Relaxed structures from a DFT study of interstitial B in HfO2 (Pca21)

They can include metastable forms and reference structures, such as a clean host or a free molecule. Learned potentials proposed many of the starting structures, and made any amorphous part.

A periodic cell (BHf32O64, charge +1), relaxed in r2SCAN:
97
Lattice="10.4923 0 0 5.2462 -10.0601 0 5.2462 0 -10.1175" pbc="T T T"
Hf 15.931 -8.886 -10.113
Hf 10.631 -8.833 -10.115
Hf 13.317 -6.229 -10.102
Hf 18.518 -6.235 -10.061
Hf 13.309 -1.164 -10.11
Hf 10.81 -3.92 -9.997
Hf 7.974 -1.046 -9.954
O 19.788 -9.879 -8.854
O 14.516 -9.801 -8.856
O 17.123 -5.286 -8.863
O 12.024 -5.176 -8.846
O 9.426 -4.998 -8.802
O 14.591 -4.829 -8.848
O 11.912 -0.197 -8.85
O 6.627 -0.09 -8.807
O 6.025 -2.775 -8.457
O 16.452 -7.908 -8.306
O 11.232 -7.84 -8.345
O 8.591 -7.255 -8.319
O 13.843 -7.175 -8.283
O 13.848 -2.172 -8.321
O 11.203 -2.853 -8.246
O 8.545 -1.93 -8.06
Hf 7.796 -3.805 -7.791
Hf 18.195 -8.896 -7.571
Hf 15.618 -6.202 -7.574
Hf 5.096 -1.164 -7.583
Hf 12.964 -8.843 -7.542
Hf 10.366 -6.251 -7.508
Hf 13.008 -3.839 -7.54
Hf 10.344 -1.128 -7.546
O 6.493 -5.197 -6.352
O 9.1 -9.865 -6.315
O 14.365 -9.812 -6.299
O 11.741 -5.212 -6.35
O 9.092 -4.809 -6.348
O 14.365 -4.842 -6.311
O 6.469 -0.168 -6.313
O 11.734 -0.189 -6.295
O 7.16 -7.874 -5.787
O 12.39 -7.866 -5.777
O 7.151 -2.837 -5.808
O 4.539 -2.185 -5.829
O 9.779 -7.199 -5.747
O 15.053 -7.195 -5.749
O 12.433 -2.881 -5.738
O 9.826 -2.123 -5.733
Hf 8.03 -6.17 -5.09
Hf 13.315 -6.217 -5.071
Hf 10.617 -3.867 -5.117
Hf 5.469 -3.843 -5.083
Hf 8.047 -1.188 -5.084
Hf 13.299 -1.172 -5.058
Hf 10.663 -8.897 -5.038
Hf 15.923 -8.895 -5.048
O 11.848 -5.272 -3.871
O 9.293 -9.884 -3.777
O 14.532 -9.864 -3.779
O 6.656 -5.221 -3.805
O 14.52 -4.855 -3.767
O 9.26 -4.834 -3.803
O 6.646 -0.209 -3.792
O 11.922 -0.194 -3.765
O 8.557 -7.215 -3.251
O 11.167 -2.864 -3.319
O 3.367 -2.2 -3.312
O 5.961 -7.893 -3.243
O 11.192 -7.908 -3.231
O 13.817 -7.203 -3.243
O 5.947 -2.863 -3.243
O 8.561 -2.166 -3.246
Hf 12.865 -3.877 -2.749
Hf 5.113 -6.25 -2.576
Hf 10.292 -6.218 -2.552
Hf 5.066 -1.182 -2.55
Hf 7.712 -8.902 -2.503
Hf 12.937 -8.897 -2.536
Hf 7.691 -3.851 -2.532
Hf 10.317 -1.172 -2.531
O 14.309 -9.86 -1.257
O 6.417 -5.224 -1.268
O 11.688 -5.183 -1.325
O 9.049 -4.858 -1.261
O 6.423 -0.223 -1.256
O 9.061 -9.955 -1.24
O 1.17 -0.164 -1.216
O 3.66 -4.573 -1.099
O 1.964 -2.763 -1
O 4.527 -7.12 -0.767
O 9.788 -2.203 -0.754
O 7.161 -7.883 -0.719
O 12.42 -7.897 -0.715
O 9.789 -7.225 -0.734
O 7.121 -2.831 -0.714
O 4.316 -2.353 -0.592
B 3.125 -3.367 -0.325
Hf 10.653 -3.889 -0.013

A periodic cell (BHf32O64, charge +2, atomic moments summing to 0.7 μB), relaxed in r2SCAN:
97
Lattice="10.4923 0 0 5.2462 -10.0601 0 5.2462 0 -10.1175" pbc="T T T"
Hf 15.945 -8.889 -10.114
Hf 18.555 -6.195 -10.093
Hf 15.946 -3.837 -10.104
Hf 8.057 -1.162 -10.108
O 19.8 -9.835 -8.851
O 14.541 -4.901 -8.896
O 14.547 -9.858 -8.82
O 11.992 -5.431 -8.806
O 17.18 -5.201 -8.828
O 9.303 -4.814 -8.828
O 6.654 -0.17 -8.848
O 11.914 -0.193 -8.848
O 11.283 -7.772 -8.365
O 16.382 -7.869 -8.305
O 8.567 -7.215 -8.291
O 13.597 -7.187 -8.278
O 11.217 -2.928 -8.324
O 5.95 -2.849 -8.291
O 13.822 -2.157 -8.303
O 8.586 -2.143 -8.291
B 12.253 -6.73 -8.177
Hf 18.173 -8.882 -7.571
Hf 15.614 -6.154 -7.556
Hf 7.69 -3.819 -7.567
Hf 5.055 -1.17 -7.591
Hf 10.363 -1.21 -7.575
Hf 13.006 -9.104 -7.5
Hf 12.956 -3.79 -7.512
Hf 10.142 -6.143 -7.402
O 14.359 -9.934 -6.287
O 9.092 -9.844 -6.322
O 6.41 -5.191 -6.302
O 11.647 -5.095 -6.263
O 14.296 -4.856 -6.331
O 8.991 -4.829 -6.263
O 6.473 -0.216 -6.325
O 11.704 -0.166 -6.317
O 7.156 -7.862 -5.778
O 12.412 -7.924 -5.784
O 15.001 -7.224 -5.824
O 12.42 -2.786 -5.784
O 4.534 -2.159 -5.79
O 9.795 -2.185 -5.79
O 9.762 -7.198 -5.686
O 7.162 -2.851 -5.749
Hf 13.277 -6.217 -5.051
Hf 10.686 -8.893 -5.029
Hf 15.922 -8.865 -5.038
Hf 7.998 -6.201 -4.977
Hf 5.403 -3.821 -5.033
Hf 10.658 -3.809 -4.991
Hf 8.06 -1.208 -5.003
Hf 13.304 -1.13 -5.034
O 14.548 -9.862 -3.78
O 9.294 -9.838 -3.774
O 6.651 -5.184 -3.771
O 11.933 -5.205 -3.77
O 9.296 -4.835 -3.79
O 14.532 -4.835 -3.795
O 6.67 -0.18 -3.79
O 11.921 -0.166 -3.782
O 5.984 -7.856 -3.264
O 11.229 -7.875 -3.255
O 13.846 -7.198 -3.262
O 8.579 -7.147 -3.16
O 5.971 -2.824 -3.241
O 11.237 -2.838 -3.219
O 3.359 -2.155 -3.244
O 8.618 -2.165 -3.237
Hf 10.397 -6.173 -2.557
Hf 7.719 -8.868 -2.51
Hf 12.967 -8.875 -2.523
Hf 5.079 -6.196 -2.524
Hf 7.701 -3.815 -2.537
Hf 12.978 -3.839 -2.51
Hf 10.354 -1.153 -2.513
Hf 5.09 -1.143 -2.522
O 14.358 -9.854 -1.266
O 6.503 -5.201 -1.256
O 3.87 -4.828 -1.253
O 9.16 -4.765 -1.325
O 1.242 -0.175 -1.262
O 6.491 -0.19 -1.262
O 9.108 -9.858 -1.241
O 11.743 -5.213 -1.245
O 7.176 -7.863 -0.726
O 12.43 -7.884 -0.705
O 4.55 -7.196 -0.73
O 9.828 -7.185 -0.723
O 7.183 -2.861 -0.702
O 1.948 -2.844 -0.7
O 4.557 -2.165 -0.712
O 9.818 -2.143 -0.694
Hf 8.154 -6.146 -0.213
Hf 5.42 -8.891 -0.052
Hf 5.401 -3.825 -0.02
Hf 8.067 -1.165 -0.004

A periodic cell (BHf32O64, charge +3), relaxed in HSE06:
97
Lattice="10.4923 0 0 5.2462 -10.0601 0 5.2462 0 -10.1175" pbc="T T T"
Hf 15.967 -8.934 -10.07
Hf 18.481 -6.141 -10.084
Hf 10.589 -3.788 -10.088
Hf 15.95 -3.792 -10.095
Hf 13.278 -1.202 -10.116
Hf 8.064 -1.143 -10.107
Hf 10.614 -9.023 -9.998
Hf 13.647 -6.183 -9.985
O 11.614 -5.739 -9.205
O 14.53 -9.869 -8.831
O 19.728 -9.91 -8.818
O 17.136 -5.209 -8.831
O 9.235 -4.823 -8.832
O 14.536 -4.799 -8.775
O 6.651 -0.216 -8.848
O 11.891 -0.237 -8.826
O 16.455 -7.907 -8.273
O 8.557 -7.215 -8.303
O 11.248 -2.997 -8.28
O 5.975 -2.846 -8.28
O 8.625 -2.183 -8.329
O 13.836 -2.144 -8.31
O 13.881 -7.196 -8.218
O 11.123 -8.041 -8.147
Hf 7.719 -3.842 -7.56
Hf 10.327 -1.197 -7.563
Hf 12.946 -8.905 -7.543
Hf 18.182 -8.901 -7.549
Hf 10.257 -6.27 -7.546
Hf 15.639 -6.216 -7.478
Hf 5.092 -1.169 -7.541
Hf 13.047 -3.71 -7.396
O 11.75 -5.204 -6.454
O 9.116 -9.854 -6.291
O 14.369 -9.875 -6.307
O 6.502 -5.2 -6.287
O 9.093 -4.854 -6.301
O 14.376 -4.851 -6.292
O 6.5 -0.213 -6.297
O 11.729 -0.209 -6.292
O 7.168 -7.889 -5.752
O 7.17 -2.839 -5.751
O 4.485 -2.195 -5.809
O 9.785 -2.182 -5.775
O 12.436 -7.907 -5.747
O 9.795 -7.174 -5.697
O 15.068 -7.162 -5.67
O 12.415 -2.844 -5.694
Hf 13.256 -6.194 -5.085
Hf 10.637 -3.874 -5.07
Hf 10.683 -8.881 -5.044
Hf 15.914 -8.895 -5.029
Hf 8.038 -6.2 -5.015
Hf 5.446 -3.815 -5.047
Hf 8.054 -1.157 -5.031
Hf 13.293 -1.114 -5.012
O 14.519 -9.862 -3.763
O 9.251 -9.819 -3.773
O 6.622 -5.191 -3.781
O 11.867 -5.22 -3.835
O 9.258 -4.81 -3.777
O 14.459 -4.768 -3.838
O 6.634 -0.192 -3.778
O 11.899 -0.16 -3.759
O 5.949 -7.869 -3.21
O 11.197 -7.89 -3.22
O 13.788 -7.173 -3.218
O 8.56 -7.15 -3.172
O 5.95 -2.849 -3.213
O 11.177 -2.848 -3.242
O 3.331 -2.123 -3.214
O 8.573 -2.148 -3.196
Hf 4.996 -6.143 -2.721
Hf 10.35 -6.176 -2.551
Hf 7.704 -8.862 -2.54
Hf 12.934 -8.887 -2.514
Hf 7.72 -3.822 -2.523
Hf 12.92 -3.825 -2.545
Hf 10.337 -1.152 -2.504
Hf 5.072 -1.141 -2.529
O 6.356 -5.374 -1.288
O 11.711 -5.194 -1.26
O 3.825 -4.85 -1.29
O 9.082 -9.801 -1.236
O 14.351 -9.823 -1.223
O 9.133 -4.802 -1.237
O 6.489 -0.21 -1.244
O 1.247 -0.086 -1.23
O 12.495 -7.89 -0.682
O 9.863 -7.228 -0.704
O 7.158 -2.959 -0.679
O 1.923 -2.821 -0.724
O 4.558 -2.124 -0.706
O 9.801 -2.119 -0.69
O 7.007 -7.606 -0.555
O 4.755 -7.057 -0.552
B 6.053 -6.469 -0.337

A periodic cell (BHf32O64, charge +2, net moment 1 μB), relaxed in HSE06:
97
Lattice="10.4923 0 0 5.2462 -10.0601 0 5.2462 0 -10.1175" pbc="T T T"
Hf 10.617 -8.937 -10.086
Hf 18.55 -6.205 -10.102
Hf 10.618 -3.819 -10.105
Hf 13.294 -1.214 -10.096
Hf 13.228 -5.993 -10.029
Hf 8.025 -1.234 -10.045
Hf 16.074 -8.947 -9.935
O 17.132 -5.249 -8.85
O 14.505 -4.809 -8.852
O 6.677 -0.177 -8.859
O 14.575 -9.994 -8.792
O 19.81 -9.896 -8.831
O 11.866 -5.159 -8.819
O 9.274 -4.862 -8.845
O 11.983 -0.204 -8.791
O 11.23 -7.869 -8.356
O 8.582 -7.226 -8.31
O 13.816 -7.162 -8.313
O 5.959 -2.874 -8.319
O 11.191 -2.848 -8.319
O 8.565 -2.24 -8.316
O 13.822 -2.174 -8.277
O 16.47 -7.899 -8.215
Hf 12.957 -8.877 -7.584
Hf 10.311 -6.223 -7.569
Hf 15.546 -6.196 -7.563
Hf 7.684 -3.9 -7.566
Hf 5.092 -1.207 -7.563
Hf 18.236 -8.891 -7.503
Hf 12.927 -3.825 -7.536
Hf 10.323 -1.221 -7.521
O 9.098 -9.905 -6.298
O 14.306 -9.881 -6.299
O 6.451 -5.255 -6.304
O 11.692 -5.23 -6.309
O 9.072 -4.862 -6.31
O 14.323 -4.847 -6.318
O 6.462 -0.197 -6.324
O 11.697 -0.2 -6.318
O 12.386 -7.896 -5.795
O 9.757 -7.231 -5.793
O 15.005 -7.21 -5.783
O 7.136 -2.88 -5.773
O 12.369 -2.87 -5.765
O 4.522 -2.201 -5.77
O 7.162 -7.949 -5.686
O 9.75 -2.188 -5.748
Hf 10.661 -8.896 -5.054
Hf 15.837 -8.918 -5.085
Hf 13.262 -6.216 -5.053
Hf 5.403 -3.886 -5.052
Hf 13.283 -1.211 -5.065
Hf 8.019 -6.222 -5.042
Hf 10.629 -3.878 -5.044
Hf 8.007 -1.19 -5.043
O 11.818 -0.265 -3.852
O 9.232 -9.888 -3.783
O 14.48 -9.876 -3.773
O 6.623 -5.235 -3.771
O 11.866 -5.238 -3.795
O 9.244 -4.856 -3.79
O 14.486 -4.838 -3.792
O 6.617 -0.205 -3.782
O 11.187 -7.897 -3.259
O 8.561 -7.224 -3.254
O 5.907 -7.908 -3.247
O 13.799 -7.201 -3.233
O 5.934 -2.868 -3.239
O 11.165 -2.892 -3.222
O 3.308 -2.165 -3.23
O 8.542 -2.182 -3.228
Hf 7.588 -8.945 -2.744
Hf 10.318 -6.2 -2.581
Hf 5.093 -1.203 -2.553
Hf 12.922 -8.896 -2.509
Hf 5.039 -6.198 -2.528
Hf 7.683 -3.87 -2.522
Hf 12.919 -3.868 -2.534
Hf 10.286 -1.192 -2.519
O 11.684 -5.259 -1.262
O 9.091 -4.861 -1.258
O 3.832 -4.833 -1.259
O 1.206 -0.133 -1.305
O 14.304 -9.887 -1.238
O 8.996 -9.65 -1.219
O 6.444 -5.234 -1.23
O 6.444 -0.217 -1.237
O 9.693 -7.319 -0.78
O 7.39 -7.91 -0.691
O 12.416 -7.882 -0.702
O 4.604 -7.216 -0.715
O 1.919 -2.877 -0.715
O 7.154 -2.894 -0.702
O 9.792 -2.176 -0.703
O 4.524 -2.092 -0.735
B 8.729 -8.36 -0.589
Hf 10.683 -3.863 -0.002

A periodic cell (BHf32O64, charge +1), relaxed in HSE06:
97
Lattice="10.4923 0 0 5.2462 -10.0601 0 5.2462 0 -10.1175" pbc="T T T"
O 19.766 -9.828 -8.861
O 17.143 -5.208 -8.863
O 14.497 -4.937 -8.915
O 9.26 -4.806 -8.876
O 11.876 -0.191 -8.865
O 6.621 -0.12 -8.865
O 14.494 -9.826 -8.819
O 11.944 -5.405 -8.784
B 12.592 -6.781 -8.494
O 16.323 -7.873 -8.291
O 11.395 -7.701 -8.251
O 8.573 -7.202 -8.298
O 11.195 -2.931 -8.337
O 5.93 -2.849 -8.316
O 13.803 -2.165 -8.319
O 8.557 -2.129 -8.304
Hf 18.157 -8.89 -7.59
Hf 12.971 -3.866 -7.595
Hf 7.665 -3.822 -7.602
Hf 5.044 -1.168 -7.608
Hf 10.343 -1.205 -7.599
Hf 12.974 -9.022 -7.464
Hf 10.19 -6.119 -7.525
Hf 15.57 -6.144 -7.544
O 13.494 -6.899 -7.379
O 6.477 -0.214 -6.358
O 9.078 -9.853 -6.349
O 14.376 -9.9 -6.297
O 6.455 -5.2 -6.34
O 11.681 -5.204 -6.326
O 9.036 -4.832 -6.338
O 14.378 -4.73 -6.325
O 11.713 -0.198 -6.346
O 7.185 -7.91 -5.785
O 7.161 -2.862 -5.769
O 12.415 -2.853 -5.817
O 9.787 -2.184 -5.802
O 4.557 -2.12 -5.779
O 9.791 -7.186 -5.75
O 15.15 -7.124 -5.629
O 12.438 -8.073 -5.534
Hf 13.302 -6.259 -5.146
Hf 5.394 -3.836 -5.054
Hf 10.673 -3.849 -5.061
Hf 13.284 -1.18 -5.081
Hf 10.639 -8.899 -5.028
Hf 15.919 -8.891 -5.044
Hf 8.006 -6.204 -5.043
Hf 8.044 -1.194 -5.031
O 9.264 -4.842 -3.856
O 9.247 -9.877 -3.797
O 14.511 -9.879 -3.79
O 6.633 -5.214 -3.814
O 11.903 -5.246 -3.831
O 14.498 -4.85 -3.817
O 6.618 -0.235 -3.798
O 11.883 -0.216 -3.817
O 5.944 -7.914 -3.265
O 11.197 -2.878 -3.263
O 3.325 -2.18 -3.268
O 8.579 -2.167 -3.255
O 11.14 -7.939 -3.192
O 8.546 -7.161 -3.215
O 13.79 -7.191 -3.218
O 5.936 -2.858 -3.236
Hf 7.686 -8.914 -2.577
Hf 12.921 -8.886 -2.553
Hf 5.038 -6.222 -2.573
Hf 10.367 -6.17 -2.601
Hf 12.951 -3.877 -2.557
Hf 7.686 -3.835 -2.57
Hf 5.061 -1.167 -2.538
Hf 10.325 -1.189 -2.535
O 9.191 -4.713 -1.374
O 9.069 -9.875 -1.258
O 14.341 -9.848 -1.278
O 6.432 -5.177 -1.315
O 11.733 -5.246 -1.283
O 3.841 -4.836 -1.284
O 1.213 -0.217 -1.284
O 6.461 -0.204 -1.271
O 7.078 -7.918 -0.87
O 9.79 -7.206 -0.779
O 12.41 -7.915 -0.686
O 4.545 -7.184 -0.705
O 1.917 -2.866 -0.728
O 7.167 -2.868 -0.72
O 4.527 -2.163 -0.714
O 9.796 -2.131 -0.698
Hf 8.045 -6.244 -0.392
Hf 5.394 -8.912 -0.072
Hf 5.386 -3.826 -0.051
Hf 10.649 -8.888 -0.017
Hf 13.279 -6.201 -0.02
Hf 10.654 -3.875 -0.022
Hf 2.762 -1.167 -0.004
Hf 8.038 -1.168 -0.02

A periodic cell (BHf32O64, net moment 1 μB), relaxed in HSE06:
97
Lattice="10.4923 0 0 5.2462 -10.0601 0 5.2462 0 -10.1175" pbc="T T T"
Hf 10.673 -8.959 -10.065
Hf 18.556 -6.209 -10.097
Hf 15.92 -3.853 -10.098
Hf 13.262 -1.175 -10.083
Hf 15.919 -8.822 -10.025
Hf 13.346 -6.179 -10.009
Hf 7.975 -1.153 -10.032
O 14.607 -9.994 -8.795
O 19.755 -9.869 -8.822
O 11.887 -5.205 -8.847
O 17.151 -5.246 -8.845
O 9.288 -4.849 -8.843
O 14.512 -4.806 -8.833
O 6.502 -0.422 -8.765
O 11.932 -0.157 -8.846
O 11.198 -7.897 -8.343
O 8.573 -7.197 -8.283
O 11.207 -2.862 -8.33
O 8.562 -2.213 -8.29
O 13.793 -2.17 -8.28
O 16.428 -7.895 -8.22
O 5.902 -2.955 -8.229
O 13.802 -7.05 -8.09
Hf 12.959 -8.899 -7.742
Hf 18.213 -8.893 -7.551
Hf 10.329 -6.207 -7.58
Hf 7.691 -3.874 -7.566
Hf 12.94 -3.876 -7.566
Hf 15.579 -6.171 -7.539
Hf 5.049 -1.224 -7.531
Hf 10.349 -1.219 -7.542
O 9.086 -9.892 -6.279
O 14.323 -9.859 -6.338
O 6.49 -5.244 -6.29
O 11.708 -5.218 -6.315
O 9.1 -4.846 -6.31
O 14.348 -4.81 -6.288
O 6.47 -0.183 -6.312
O 11.718 -0.202 -6.34
O 12.397 -7.891 -5.779
O 9.785 -7.217 -5.797
O 7.158 -2.869 -5.761
O 12.387 -2.86 -5.781
O 7.183 -7.933 -5.717
O 15.063 -7.159 -5.714
O 4.541 -2.184 -5.699
O 9.78 -2.171 -5.747
Hf 10.694 -8.882 -5.054
Hf 15.855 -8.907 -5.105
Hf 8.053 -6.217 -5.05
Hf 13.285 -6.233 -5.053
Hf 8.022 -1.157 -5.072
Hf 5.424 -3.891 -5.04
Hf 10.655 -3.868 -5.034
Hf 13.282 -1.209 -5.048
O 11.84 -0.235 -3.857
O 14.495 -9.865 -3.791
O 6.663 -5.234 -3.771
O 11.9 -5.218 -3.79
O 9.276 -4.847 -3.775
O 14.527 -4.843 -3.759
O 6.647 -0.203 -3.779
O 9.265 -9.883 -3.718
O 5.919 -7.895 -3.307
O 8.603 -7.213 -3.278
O 11.196 -7.882 -3.241
O 13.799 -7.194 -3.212
O 5.944 -2.879 -3.241
O 11.183 -2.874 -3.225
O 3.306 -2.159 -3.219
O 8.544 -2.182 -3.245
Hf 7.624 -8.892 -2.736
Hf 12.918 -8.883 -2.498
Hf 5.076 -6.215 -2.503
Hf 10.336 -6.197 -2.505
Hf 7.704 -3.881 -2.506
Hf 12.935 -3.861 -2.507
Hf 5.108 -1.244 -2.547
Hf 10.27 -1.194 -2.526
O 11.732 -5.203 -1.264
O 1.18 -0.176 -1.328
O 6.332 -0.128 -1.258
O 14.27 -9.909 -1.25
O 6.448 -5.192 -1.241
O 3.844 -4.831 -1.242
O 9.083 -4.818 -1.239
O 8.845 -9.489 -1.04
O 7.159 -7.78 -0.968
O 12.419 -7.892 -0.676
O 4.559 -7.238 -0.707
O 9.886 -7.073 -0.65
O 1.901 -2.847 -0.688
O 7.115 -2.813 -0.745
O 9.774 -2.173 -0.691
O 4.493 -2.083 -0.739
B 7.947 -8.66 -0.143
Hf 5.394 -3.828 -0.004

A periodic cell (BHf32O64, charge -1), relaxed in HSE06:
97
Lattice="10.4923 0 0 5.2462 -10.0601 0 5.2462 0 -10.1175" pbc="T T T"
Hf 10.745 -8.978 -10.071
Hf 18.56 -6.223 -10.104
Hf 15.912 -3.861 -10.107
Hf 13.255 -1.154 -10.09
Hf 15.858 -8.8 -10.03
Hf 13.389 -6.303 -9.959
Hf 7.952 -1.104 -10.046
O 11.884 -5.227 -8.864
O 14.583 -10.007 -8.798
O 19.737 -9.863 -8.832
O 17.157 -5.253 -8.849
O 9.287 -4.851 -8.848
O 14.527 -4.827 -8.827
O 6.461 -0.467 -8.769
O 11.903 -0.162 -8.85
O 11.218 -7.901 -8.34
O 8.567 -7.193 -8.274
O 11.204 -2.879 -8.323
O 8.559 -2.212 -8.286
O 13.783 -2.179 -8.288
O 16.39 -7.894 -8.211
O 5.883 -2.977 -8.212
O 13.772 -6.995 -7.958
Hf 12.98 -8.884 -7.747
Hf 18.202 -8.9 -7.572
Hf 10.332 -6.204 -7.595
Hf 7.689 -3.866 -7.578
Hf 12.943 -3.905 -7.592
Hf 10.345 -1.23 -7.553
Hf 15.597 -6.151 -7.512
Hf 5.028 -1.226 -7.535
O 9.079 -9.887 -6.285
O 14.334 -9.848 -6.343
O 6.505 -5.235 -6.281
O 11.715 -5.223 -6.323
O 9.108 -4.843 -6.321
O 14.36 -4.784 -6.276
O 6.47 -0.179 -6.32
O 11.719 -0.204 -6.349
O 9.799 -7.212 -5.799
O 7.163 -2.863 -5.761
O 12.393 -2.861 -5.795
O 7.186 -7.927 -5.735
O 12.409 -7.899 -5.747
O 15.089 -7.138 -5.674
O 4.547 -2.172 -5.683
O 9.783 -2.165 -5.746
Hf 10.7 -8.881 -5.054
Hf 15.866 -8.908 -5.106
Hf 8.062 -6.216 -5.055
Hf 13.297 -6.23 -5.056
Hf 13.278 -1.207 -5.052
Hf 8.019 -1.146 -5.079
Hf 5.431 -3.884 -5.028
Hf 10.663 -3.866 -5.047
O 11.842 -0.226 -3.87
O 14.496 -9.865 -3.801
O 6.674 -5.233 -3.774
O 11.91 -5.209 -3.8
O 9.278 -4.84 -3.79
O 14.535 -4.841 -3.75
O 6.647 -0.202 -3.779
O 9.269 -9.881 -3.721
O 5.921 -7.898 -3.307
O 8.601 -7.214 -3.283
O 8.534 -2.186 -3.253
O 11.192 -7.879 -3.239
O 13.79 -7.19 -3.202
O 5.94 -2.874 -3.236
O 11.182 -2.872 -3.24
O 3.299 -2.155 -3.225
Hf 7.626 -8.896 -2.723
Hf 12.91 -8.879 -2.489
Hf 5.078 -6.221 -2.491
Hf 10.34 -6.176 -2.521
Hf 7.707 -3.893 -2.485
Hf 12.937 -3.853 -2.496
Hf 5.101 -1.24 -2.536
Hf 10.256 -1.2 -2.535
O 1.186 -0.213 -1.359
O 14.272 -9.918 -1.267
O 6.421 -5.17 -1.264
O 11.741 -5.195 -1.275
O 6.322 -0.122 -1.258
O 3.837 -4.832 -1.239
O 9.088 -4.823 -1.243
O 8.862 -9.493 -1.053
O 7.123 -7.793 -0.966
O 12.419 -7.903 -0.665
O 4.557 -7.241 -0.699
O 9.95 -7.026 -0.68
O 1.887 -2.843 -0.688
O 7.11 -2.803 -0.741
O 9.761 -2.179 -0.698
O 4.483 -2.088 -0.742
B 7.963 -8.649 -0.088
Hf 5.396 -3.836 -0.013

A periodic cell (BHf32O64, charge +3), relaxed in DD-RSH-CAM:
97
Lattice="10.4923 0 0 5.2462 -10.0601 0 5.2462 0 -10.1175" pbc="T T T"
Hf 15.965 -8.93 -10.063
Hf 18.477 -6.14 -10.076
Hf 10.582 -3.788 -10.085
Hf 15.946 -3.788 -10.087
Hf 13.274 -1.208 -10.106
Hf 8.061 -1.147 -10.099
Hf 10.611 -9.015 -9.989
Hf 13.648 -6.19 -9.977
O 11.613 -5.74 -9.218
O 14.539 -9.882 -8.827
O 19.739 -9.922 -8.813
O 17.147 -5.195 -8.826
O 9.238 -4.829 -8.83
O 14.546 -4.811 -8.772
O 6.658 -0.204 -8.845
O 11.9 -0.226 -8.82
O 16.469 -7.898 -8.283
O 8.57 -7.221 -8.313
O 11.26 -2.994 -8.291
O 5.987 -2.837 -8.291
O 8.639 -2.193 -8.342
O 13.848 -2.154 -8.315
O 11.131 -8.035 -8.157
O 13.895 -7.209 -8.225
Hf 7.725 -3.837 -7.552
Hf 10.331 -1.2 -7.555
Hf 12.946 -8.903 -7.534
Hf 18.188 -8.897 -7.542
Hf 10.264 -6.269 -7.546
Hf 15.643 -6.22 -7.47
Hf 5.096 -1.174 -7.533
Hf 13.051 -3.707 -7.389
O 11.744 -5.192 -6.448
O 9.107 -9.867 -6.286
O 14.36 -9.888 -6.303
O 6.493 -5.188 -6.283
O 9.086 -4.864 -6.297
O 14.367 -4.859 -6.29
O 6.49 -0.199 -6.291
O 11.721 -0.195 -6.288
O 7.154 -7.877 -5.766
O 12.424 -7.898 -5.754
O 7.156 -2.829 -5.763
O 4.473 -2.207 -5.82
O 9.771 -2.191 -5.787
O 9.782 -7.185 -5.713
O 15.057 -7.171 -5.683
O 12.403 -2.832 -5.707
Hf 13.253 -6.197 -5.077
Hf 10.634 -3.868 -5.065
Hf 10.677 -8.878 -5.036
Hf 15.911 -8.893 -5.021
Hf 8.036 -6.202 -5.012
Hf 5.441 -3.812 -5.04
Hf 8.048 -1.16 -5.025
Hf 13.288 -1.119 -5.006
O 14.527 -9.874 -3.759
O 9.259 -9.833 -3.768
O 6.627 -5.183 -3.776
O 11.873 -5.208 -3.83
O 9.266 -4.822 -3.774
O 14.468 -4.784 -3.835
O 6.641 -0.182 -3.773
O 11.909 -0.15 -3.756
O 11.186 -2.839 -3.253
O 5.96 -7.862 -3.221
O 11.207 -7.882 -3.228
O 8.571 -7.161 -3.185
O 13.8 -7.182 -3.224
O 5.962 -2.841 -3.226
O 8.584 -2.158 -3.208
O 3.342 -2.133 -3.228
Hf 5.001 -6.145 -2.717
Hf 7.71 -8.865 -2.54
Hf 12.936 -8.887 -2.507
Hf 10.353 -6.179 -2.544
Hf 7.725 -3.82 -2.522
Hf 12.922 -3.821 -2.539
Hf 10.339 -1.152 -2.497
Hf 5.077 -1.147 -2.522
O 6.337 -5.371 -1.285
O 11.703 -5.181 -1.254
O 3.811 -4.858 -1.287
O 9.075 -9.817 -1.233
O 14.345 -9.833 -1.214
O 9.124 -4.816 -1.235
O 6.481 -0.199 -1.238
O 1.238 -0.068 -1.226
O 12.491 -7.882 -0.693
O 9.852 -7.237 -0.712
O 7.147 -2.954 -0.693
O 1.908 -2.81 -0.736
O 4.546 -2.134 -0.715
O 9.788 -2.128 -0.702
O 6.999 -7.582 -0.556
O 4.765 -7.045 -0.548
B 6.056 -6.461 -0.342
